Relaxed structures: CuInO2

Hydrostatic pressure was applied to CuInO2. The atoms and the lattice relaxed at each pressure.

CuInO2 (P63/mmc), at 2 GPa, relaxed in PBEsol (VASP):
{"group": "P6_3/mmc", "cell": {"a": 3.287, "c": 11.525}, "sites": [["Cu", "2c", "1/3", "2/3", 0.25], ["In", "2a", 0, 0, 0], ["O", "4f", "1/3", "2/3", 0.0922]]}

CuInO2 (P63/mmc), at 2 GPa, relaxed in LDA (SIESTA):
{"group": "P6_3/mmc", "cell": {"a": 3.251, "c": 11.44}, "sites": [["Cu", "2c", "1/3", "2/3", 0.25], ["In", "2a", 0, 0, 0], ["O", "4f", "1/3", "2/3", 0.0925]]}

CuInO2 (P63/mmc), at 4 GPa, relaxed in PBEsol (VASP):
{"group": "P6_3/mmc", "cell": {"a": 3.265, "c": 11.514}, "sites": [["Cu", "2c", "1/3", "2/3", 0.25], ["In", "2a", 0, 0, 0], ["O", "4f", "1/3", "2/3", 0.0925]]}

CuInO2 (P63/mmc), at 4 GPa, relaxed in LDA (SIESTA):
{"group": "P6_3/mmc", "cell": {"a": 3.231, "c": 11.432}, "sites": [["Cu", "2c", "1/3", "2/3", 0.25], ["In", "2a", 0, 0, 0], ["O", "4f", "1/3", "2/3", 0.0929]]}

CuInO2 (P63/mmc), at 8 GPa, relaxed in PBEsol (VASP):
{"group": "P6_3/mmc", "cell": {"a": 3.224, "c": 11.497}, "sites": [["Cu", "2c", "1/3", "2/3", 0.25], ["In", "2a", 0, 0, 0], ["O", "4f", "1/3", "2/3", 0.0932]]}

CuInO2 (P63/mmc), at 8 GPa, relaxed in LDA (SIESTA):
{"group": "P6_3/mmc", "cell": {"a": 3.192, "c": 11.419}, "sites": [["Cu", "2c", "1/3", "2/3", 0.25], ["In", "2a", 0, 0, 0], ["O", "4f", "1/3", "2/3", 0.0935]]}
